Relaxed structures: Pt2GeSi

Films of Pt2GeSi with (100) faces were cut to different thicknesses. Each has the bulk's composition, and bare surfaces. Indices refer to the conventional cell of the ordered crystal (Pmma). On the tetragonal axes of the simpler crystal in which Si and Ge aren't told apart, (100) is of the type {110}. The in-plane lattice was held at the bulk's, and all atoms relaxed.

The (100) surface of Pt2GeSi (Pmma), 7.3 Å film, relaxed in PBEsol (GPAW):
12
Lattice="4.9045 0 0 0 5.0149 0 0 0 17.8993" pbc="T T F"
Ge 0 3.383 6.367
Pt 0 0.92 6.452
Si 2.452 1.636 6.569
Pt 2.452 4.104 6.606
Pt 2.452 0.896 8.95
Ge 0 1.624 8.95
Si 2.452 3.355 8.95
Pt 0 4.077 8.95
Si 2.452 1.636 11.33
Pt 2.452 4.104 11.293
Pt 0 0.92 11.447
Ge 0 3.383 11.533
